Ga4TeS3 (C2/m)

Ga4TeS3 was derived from Ga4TeS3 (Cm; itself made from GaS by substitution) by rearranging the S and Te atoms into a pattern of space group P1.

Method
rev-vdW-DF2: plane-wave DFT (VASP), gave the structure
HSE06+D3(BJ): hybrid DFT (VASP), at the rev-vdW-DF2 geometry
SevenNet-0+D3(BJ): machine-learned potential, relaxed for itself

Computing times, on virtual CPUs of a shared Intel Xeon server
Method | k-points | One run
rev-vdW-DF2 (VASP) | 4×5×4 | not given
r2SCAN+D3(BJ) (GPAW) | 4×5×4 | 5.4 min on 8 CPUs
HSE06+D3(BJ) (VASP) | 3×3×2 | not given
SevenNet-0+D3(BJ) | n/a | under 1 s on 1 CPU
One run is the wall time to compute the 16-atom cell from scratch, at fixed geometry with those k-points, plus any analysis of its bands, orbitals and charges, which differs between methods.

Spin-orbit coupling is left out of the properties listed below, though the crystal holds Te. The formation energy's elemental references include the S8 molecule.

Structure
The crystal is monoclinic (C2/m). Its primitive cell in POSCAR format:
Ga4TeS3
1.0
-0.834 3.7297 6.406
0.8317 3.7301 -6.4065
-8.1393 -1.8625 0.0248
S Te Ga
6 2 8
Direct
0.1209 0.7398 0.7217
0.3792 0.7585 0.2795
0.8811 0.2602 0.2783
0.6189 0.7398 0.7217
0.1208 0.2415 0.7205
0.3791 0.2602 0.2783
0.6114 0.2227 0.6662
0.8886 0.7773 0.3338
0.0286 0.5477 0.1515
0.5251 0.0501 0.1504
0.9749 0.9499 0.8496
0.4714 0.4523 0.8485
0.519 0.5477 0.1515
0.0284 0.0568 0.1526
0.4716 0.9432 0.8474
0.981 0.4523 0.8485

Properties
Property | rev-vdW-DF2 | HSE06+D3(BJ) | SevenNet-0+D3(BJ)
Band gap (eV) | 0.91 | 1.87 | n/a
Formation energy (eV/atom) | −0.607 | n/a | −0.612
Volume per atom (Å³) | 24.30 | n/a | 23.59
Harmonic-mean electron mass (m_e) | 0.202 | n/a | n/a

In rev-vdW-DF2 the gap is direct in this ordered cell.

Stability
At 0 K, SevenNet-0+D3(BJ) finds almost no stiffness against one strain.